Relaxed structures: HfZr2N3

The amount of Nb in HfZr2N3 was varied, by putting it in place of one Zr atom (site 1 of 2) in cells of 36 and 12 atoms. In each cell the atoms and the lattice relaxed.

HfZr2N3 (P-3m1), relaxed in rSCAN (VASP):
{"group": "P-3m1", "cell": {"a": 3.163, "c": 16.388}, "sites": [["Hf", "2d", "1/3", "2/3", 0.9176], ["N", "1a", 0, 0, 0], ["N", "1b", 0, 0, 0.5], ["N", "2c", 0, 0, 0.1634], ["N", "2c", 0, 0, 0.3321], ["Zr", "2d", "1/3", "2/3", 0.2486], ["Zr", "2d", "1/3", "2/3", 0.5838]]}

Nb substituting for Zr (site 1 of 2) in HfZr2N3 (P-3m1), 8.33% Nb, relaxed in PBE (VASP):
{"group": "P31m", "cell": {"a": 5.487, "c": 16.425}, "sites": [["Hf", "1a", 0, 0, 0.9177], ["Hf", "2b", "1/3", "2/3", 0.9178], ["Hf", "3c", 0, 0.6666, 0.083], ["N", "3c", 0, 0.3284, 0.1651], ["N", "3c", 0, 0.3284, 0.3309], ["N", "3c", 0, 0.3329, 0.8364], ["N", "3c", 0, 0.333, 0.6676], ["N", "3c", 0, 0.3334, 0.4994], ["N", "3c", 0, 0.3335, 0.0007], ["Nb", "1a", 0, 0, 0.249], ["Zr", "1a", 0, 0, 0.5833], ["Zr", "2b", "1/3", "2/3", 0.2488], ["Zr", "2b", "1/3", "2/3", 0.5832], ["Zr", "3c", 0, 0.6662, 0.7511], ["Zr", "3c", 0, 0.6665, 0.416]]}

Nb substituting for Zr (site 1 of 2) in HfZr2N3 (P-3m1), 25% Nb, relaxed in PBE (VASP):
12
Lattice="-1.5704 0 -2.7199 -1.5704 0 2.7199 0 16.4765 0" pbc="T T T"
Hf -1.57 1.351 -0.907
Zr -1.57 6.865 -0.907
Zr -1.57 12.376 -0.907
N 0 0.017 0
N 0 2.762 0
N 0 5.401 0
N 0 8.228 0
N 0 10.999 0
N 0 13.789 0
Nb -1.57 4.097 0.907
Zr -1.57 9.606 0.907
Hf -1.57 15.129 0.907

Nb substituting for Zr (site 1 of 2) in HfZr2N3 (P-3m1), 25% Nb, relaxed in rSCAN (VASP):
12
Lattice="-1.563 0 -2.7072 -1.563 0 2.7072 0 16.4218 0" pbc="T T T"
Hf -1.563 1.34 -0.902
Zr -1.563 6.842 -0.902
Zr -1.563 12.34 -0.902
N 0 0.015 0
N 0 2.74 0
N 0 5.382 0
N 0 8.205 0
N 0 10.966 0
N 0 13.752 0
Nb -1.563 4.078 0.902
Zr -1.563 9.575 0.902
Hf -1.563 15.084 0.902
